Relaxed structures: Sc4ZrAg

In Sc4ZrAg, every Ag atom was replaced by Au or Hg. Each began in the structure of Sc4ZrAg, and the atoms and the lattice relaxed within its symmetry.

Sc4ZrAg (P4/mmm), relaxed in r2SCAN+SOC:
{"group": "P4/mmm", "cell": {"a": 3.24, "c": 13.191}, "sites": [["Ag", "1d", 0.5, 0.5, 0.5], ["Sc", "2g", 0, 0, 0.3588], ["Sc", "2h", 0.5, 0.5, 0.1697], ["Zr", "1a", 0, 0, 0]]}

Sc4ZrAu (P4/mmm), relaxed in PBEsol:
{"group": "P4/mmm", "cell": {"a": 3.204, "c": 12.856}, "sites": [["Au", "1d", 0.5, 0.5, 0.5], ["Sc", "2g", 0, 0, 0.3604], ["Sc", "2h", 0.5, 0.5, 0.1693], ["Zr", "1a", 0, 0, 0]]}

Sc4ZrAu (P4/mmm), relaxed in r2SCAN+SOC:
{"group": "P4/mmm", "cell": {"a": 3.241, "c": 13.135}, "sites": [["Au", "1d", 0.5, 0.5, 0.5], ["Sc", "2g", 0, 0, 0.3645], ["Sc", "2h", 0.5, 0.5, 0.1707], ["Zr", "1a", 0, 0, 0]]}

Sc4ZrAu (P4/mmm), relaxed in HSE06:
{"group": "P4/mmm", "cell": {"a": 3.255, "c": 13.216}, "sites": [["Au", "1d", 0.5, 0.5, 0.5], ["Sc", "2g", 0, 0, 0.3652], ["Sc", "2h", 0.5, 0.5, 0.1692], ["Zr", "1a", 0, 0, 0]]}

Sc4ZrHg (P4/mmm), relaxed in PBEsol:
{"group": "P4/mmm", "cell": {"a": 3.21, "c": 13.081}, "sites": [["Hg", "1d", 0.5, 0.5, 0.5], ["Sc", "2g", 0, 0, 0.3486], ["Sc", "2h", 0.5, 0.5, 0.1667], ["Zr", "1a", 0, 0, 0]]}

Sc4ZrHg (P4/mmm), relaxed in r2SCAN+SOC:
{"group": "P4/mmm", "cell": {"a": 3.253, "c": 13.298}, "sites": [["Hg", "1d", 0.5, 0.5, 0.5], ["Sc", "2g", 0, 0, 0.3529], ["Sc", "2h", 0.5, 0.5, 0.1679], ["Zr", "1a", 0, 0, 0]]}

Sc4ZrHg (P4/mmm), relaxed in HSE06:
{"group": "P4/mmm", "cell": {"a": 3.298, "c": 13.158}, "sites": [["Hg", "1d", 0.5, 0.5, 0.5], ["Sc", "2g", 0, 0, 0.3547], ["Sc", "2h", 0.5, 0.5, 0.1663], ["Zr", "1a", 0, 0, 0]]}
